Monoclinic TaV3CN from first principles

TaV3CN was modelled from TaMo3CN (Cm; itself made from Mo2N by substitution) by replacing Mo by V.

How was it computed?
The geometry is from r2SCAN (our DFT code, 500 eV cutoff) under symmetry constraints. Values from PBEsol (our DFT code) follow a separate relaxation.

Computing times, on virtual CPUs of a shared AMD EPYC server
Method | k-points | One run
r2SCAN (our DFT code) | 14×14×8 | 3.2 min on 1 CPU
PBEsol (our DFT code) | 14×14×8 | 2 min on 1 CPU
OFR2 (VASP) | 14×14×8 | not given
r2SCAN+SOC (our DFT code) | 14×14×8 | 3.4 min on 8 CPUs
HSE06 (our DFT code) | 11×11×7 | 92 s on 6 CPUs
HSEsol+SOC (our DFT code) | 11×11×7 | 5.5 min on 16 CPUs
One run is the wall time to compute the 6-atom cell from scratch, at fixed geometry with those k-points, plus any analysis of its bands, orbitals and charges, which differs between methods.

The cell's proportions changed by 43% as it relaxed. The formation energy's elemental references include diamond-cubic C. The plasma energy is the unscreened one, from the bands' slopes on the Fermi surface, which was sampled on a fine grid of its own, and not on the k-mesh. It is not the plasmon's energy, which is shifted by transitions between bands. Among metals that have been measured, Drude fits to optical data mostly come within 10% of such values for simple and noble metals. They are up to about 40% lower for transition metals and their compounds, and lower still for strongly correlated ones. The mean over directions is a root mean square. Spin-orbit coupling can matter with Ta: in tests on metals with 5d elements, it lowered the plasma energy by 5% typically and 17% at most. The resistivity is only the part that phonons cause in a perfect, ordered crystal, by the Boltzmann equation with harmonic phonons and no thermal expansion. In tests, half of 74 compounds measured 1.1 to 2 times r2SCAN's value, or 1.2 to 2.1 times PBEsol's, in part from their defects. A quarter measured more, carbides often several times as much, and a few about a third less than was computed. Spin-orbit coupling is left out, and can matter with Ta: in tests with Ta, W, Re, Ir and Pt, leaving it out put the resistivity 4 to 36% low. The mean over directions is the inverse of the mean conductivity, and is near a polycrystal's value.

Where are the atoms?
The crystal is monoclinic (Cm). Its primitive cell in POSCAR format:
TaV3CN
1.0
5.164 -1.4737 -0.8126
5.164 1.4737 -0.8126
-1.7097 0 4.7764
C N V Ta
1 1 3 1
Direct
0.4947 0.4947 0.4992
0.9969 0.9969 0.9926
0.3744 0.3744 0.0437
0.8791 0.8791 0.5503
0.6222 0.6222 0.953
0.1329 0.1329 0.461

What is known of its stability?
At 0 K, r2SCAN finds no imaginary vibration in a supercell of 300 atoms.

What does the calculation predict?
Property | r2SCAN | PBEsol
Formation energy (eV/atom) | −0.798 | −0.778
Volume per atom (Å³) | 11.43 | 11.26
Resistivity from phonons at 300 K (mean over directions), in μΩ cm | 25.1 | 21.9
Drude plasma energy (mean over directions), in eV | 4.03 | 3.82

It has no band gap in r2SCAN, and the states at the Fermi level are mainly V d. It has none in HSE06 or HSEsol+SOC either.